Relaxed structures: SiO2

Biaxial strain was applied to SiO2 in the (0001) plane. Positive strain is tensile. The atoms and the rest of the lattice relaxed, so that the only stress is the imposed one.

SiO2 (P3221), -2.4% biaxial strain in the (0001) plane, relaxed in PBE (VASP):
{"group": "P3_221", "cell": {"a": 4.909, "c": 5.544}, "sites": [["O", "6c", 0.1422, 0.7309, 0.5478], ["Si", "3a", 0, 0.4694, "1/3"]]}

SiO2 (P3221), -1.2% biaxial strain in the (0001) plane, relaxed in PBE (VASP):
{"group": "P3_221", "cell": {"a": 4.969, "c": 5.529}, "sites": [["O", "6c", 0.1509, 0.7377, 0.5432], ["Si", "3a", 0, 0.473, "1/3"]]}

SiO2 (P3221), +1.2% biaxial strain in the (0001) plane, relaxed in PBE (VASP):
{"group": "P3_221", "cell": {"a": 5.09, "c": 5.504}, "sites": [["O", "6c", 0.172, 0.7554, 0.5298], ["Si", "3a", 0, 0.4823, "1/3"]]}

SiO2 (P3221), +2.4% biaxial strain in the (0001) plane, relaxed in PBE (VASP):
{"group": "P3_221", "cell": {"a": 5.15, "c": 5.499}, "sites": [["O", "6c", 0.1894, 0.7712, 0.5166], ["Si", "3a", 0, 0.4904, "1/3"]]}

SiO2 (P3221), +2.4% biaxial strain in the (0001) plane, other dimensions held, relaxed in PBE (VASP):
{"group": "P3_221", "cell": {"a": 5.15, "c": 5.518}, "sites": [["O", "6c", 0.1923, 0.7739, 0.5142], ["Si", "3a", 0, 0.4918, "1/3"]]}
